Crystal record: Al2B2N3Sb (P-6m2)

Al2B2N3Sb was built from Al2B2N3P (P-6m2; itself made from BN by substitution) by replacing P by Sb.

Method
rVV10: plane-wave DFT (our DFT code), gave the structure

Computing times, on virtual CPUs of a shared Intel Xeon (Granite Rapids) server
Method | k-points | One run
rVV10 (our DFT code) | 13×13×3 | 46 s on 1 CPU
LAK (VASP) | 13×13×3 | not given
HSEsol (our DFT code) | 8×8×2 | 2.6 min on 2 CPUs
One run is the wall time to compute the 8-atom cell from scratch, at fixed geometry with those k-points, plus any analysis of its bands, orbitals and charges, which differs between methods.

The cell's proportions changed by 76% as it relaxed. A machine-learned potential finds that this structure, once disturbed, distorts and gains at least 2091 meV per atom. The density of states is a broadened average over interpolated bands, and can be 20% or more from the value at the Fermi level itself. The geometry comes from the rVV10 functional, which tends to make lattice constants too large, by up to about 3%.

Structure
The crystal is hexagonal (P-6m2). Its primitive cell in JSON:
{"lattice_angstrom": [[3.8, 0.0, 0.0], [-1.9, 3.2909, 0.0], [0.0, 0.0, 9.3543]], "species": ["B", "B", "N", "N", "N", "Al", "Al", "Sb"], "fractional": [[0.0, 0.0, 0.2504], [0.0, 0.0, 0.7496], [0.3333, 0.6667, 0.274], [0.6667, 0.3333, 0.5], [0.3333, 0.6667, 0.726], [0.0, 0.0, 0.0], [0.0, 0.0, 0.5], [0.6667, 0.3333, 0.0]]}

Stability
At 0 K, rVV10 finds it unstable, with imaginary vibration at the zone centre (down to 414i cm⁻¹). In rVV10 it is unstable against its elements.

Properties
Property | rVV10
Formation energy (eV/atom) | 1.988
Volume per atom (Å³) | 14.62
Density of states at E_F (states/eV per atom) | 0.52
Highest phonon at Γ (cm⁻¹) | 663

It has no band gap in rVV10, and the states at the Fermi level are mainly N p.